Relaxed structures: Ba3SSe2

Shear strain was applied to Ba3SSe2 between [001] and [100]. The strain is the decrease of the right angle between them, in hundredths of a radian. Indices refer to the conventional cell of the ordered crystal (Immm). On the cubic axes of the simpler crystal in which S and Se aren't told apart, [001] is of the type <110> and [100] is of the type <110>. Only the atoms relaxed in the strained cells.

Ba3SSe2 (Immm), +1.5% shear strain between [001] and [100], relaxed in HSE06 (VASP):
{"group": "C2/m", "cell": {"a": 14.592, "b": 6.562, "c": 4.631, "beta": 107.64}, "sites": [["Ba", "2a", 0, 0, 0], ["Ba", "4i", 0.1613, 0.5, 0.6617], ["S", "2b", 0, 0.5, 0], ["Se", "4i", 0.1675, 0, 0.6669]]}

Ba3SSe2 (Immm), +1.5% shear strain between [001] and [100], relaxed in PBEsol (Quantum ESPRESSO):
{"group": "C2/m", "cell": {"a": 14.44, "b": 6.492, "c": 4.582, "beta": 107.64}, "sites": [["Ba", "2a", 0, 0, 0], ["Ba", "4i", 0.1612, 0.5, 0.6615], ["S", "2b", 0, 0.5, 0], ["Se", "4i", 0.1678, 0, 0.6672]]}

Ba3SSe2 (Immm), +1.5% shear strain between [001] and [100], relaxed in r2SCAN (VASP):
{"group": "C2/m", "cell": {"a": 14.628, "b": 6.577, "c": 4.643, "beta": 107.64}, "sites": [["Ba", "2a", 0, 0, 0], ["Ba", "4i", 0.1613, 0.5, 0.6617], ["S", "2b", 0, 0.5, 0], ["Se", "4i", 0.1676, 0, 0.667]]}

Ba3SSe2 (Immm), +3% shear strain between [001] and [100], relaxed in HSE06 (VASP):
{"group": "C2/m", "cell": {"a": 14.527, "b": 6.562, "c": 4.631, "beta": 106.86}, "sites": [["Ba", "2a", 0, 0, 0], ["Ba", "4i", 0.1613, 0.5, 0.6621], ["S", "2b", 0, 0.5, 0], ["Se", "4i", 0.1675, 0, 0.6662]]}

Ba3SSe2 (Immm), +3% shear strain between [001] and [100], relaxed in PBEsol (Quantum ESPRESSO):
{"group": "C2/m", "cell": {"a": 14.376, "b": 6.492, "c": 4.583, "beta": 106.86}, "sites": [["Ba", "2a", 0, 0, 0], ["Ba", "4i", 0.1612, 0.5, 0.6619], ["S", "2b", 0, 0.5, 0], ["Se", "4i", 0.1678, 0, 0.6665]]}

Ba3SSe2 (Immm), +3% shear strain between [001] and [100], relaxed in r2SCAN (VASP):
{"group": "C2/m", "cell": {"a": 14.562, "b": 6.577, "c": 4.643, "beta": 106.87}, "sites": [["Ba", "2a", 0, 0, 0], ["Ba", "4i", 0.1613, 0.5, 0.662], ["S", "2b", 0, 0.5, 0], ["Se", "4i", 0.1676, 0, 0.6664]]}

Ba3SSe2 (Immm), +4.5% shear strain between [001] and [100], relaxed in HSE06 (VASP):
{"group": "C2/m", "cell": {"a": 14.462, "b": 6.562, "c": 4.632, "beta": 106.08}, "sites": [["Ba", "2a", 0, 0, 0], ["Ba", "4i", 0.1613, 0.5, 0.6625], ["S", "2b", 0, 0.5, 0], ["Se", "4i", 0.1675, 0, 0.6655]]}

Ba3SSe2 (Immm), +4.5% shear strain between [001] and [100], relaxed in PBEsol (Quantum ESPRESSO):
{"group": "C2/m", "cell": {"a": 14.312, "b": 6.492, "c": 4.583, "beta": 106.08}, "sites": [["Ba", "2a", 0, 0, 0], ["Ba", "4i", 0.1612, 0.5, 0.6622], ["S", "2b", 0, 0.5, 0], ["Se", "4i", 0.1677, 0, 0.6659]]}

Ba3SSe2 (Immm), +4.5% shear strain between [001] and [100], relaxed in r2SCAN (VASP):
{"group": "C2/m", "cell": {"a": 14.498, "b": 6.577, "c": 4.644, "beta": 106.08}, "sites": [["Ba", "2a", 0, 0, 0], ["Ba", "4i", 0.1613, 0.5, 0.6624], ["S", "2b", 0, 0.5, 0], ["Se", "4i", 0.1675, 0, 0.6657]]}
